Relaxed structures: PtNi3

A uniaxial stress strained PtNi3 along [001]. Positive strain is tensile. Indices refer to the conventional cell of the ordered crystal (C2/m). On the cubic axes of the simpler crystal in which Ni and Pt aren't told apart, [001] is of the type <211>. The atoms and the rest of the lattice relaxed, so that the only stress is the imposed one.

PtNi3 (C2/m), -0.5% uniaxial strain along [001], spin-polarized, relaxed in PBE:
{"group": "C2/m", "cell": {"a": 8.946, "b": 5.177, "c": 4.445, "beta": 108.68}, "sites": [["Ni", "4i", 0.1221, 0, 0.7439], ["Ni", "8j", 0.1232, 0.2442, 0.2524], ["Pt", "4i", 0.1299, 0.5, 0.7604]]}

PtNi3 (C2/m), +0.5% uniaxial strain along [001], spin-polarized, relaxed in PBE:
{"group": "C2/m", "cell": {"a": 8.953, "b": 5.157, "c": 4.49, "beta": 109.16}, "sites": [["Ni", "4i", 0.1219, 0, 0.743], ["Ni", "8j", 0.1234, 0.245, 0.2525], ["Pt", "4i", 0.13, 0.5, 0.761]]}

PtNi3 (C2/m), +1% uniaxial strain along [001], spin-polarized, relaxed in PBE:
{"group": "C2/m", "cell": {"a": 8.955, "b": 5.148, "c": 4.512, "beta": 109.4}, "sites": [["Ni", "4i", 0.1218, 0, 0.7426], ["Ni", "8j", 0.1234, 0.2453, 0.2526], ["Pt", "4i", 0.1301, 0.5, 0.7613]]}

PtNi3 (C2/m), +1% uniaxial strain along [001], other dimensions held, spin-polarized, relaxed in PBE:
{"group": "C2/m", "cell": {"a": 8.959, "b": 5.167, "c": 4.512, "beta": 109.1}, "sites": [["Ni", "4i", 0.122, 0, 0.7431], ["Ni", "8j", 0.1234, 0.2452, 0.2526], ["Pt", "4i", 0.1299, 0.5, 0.7609]]}
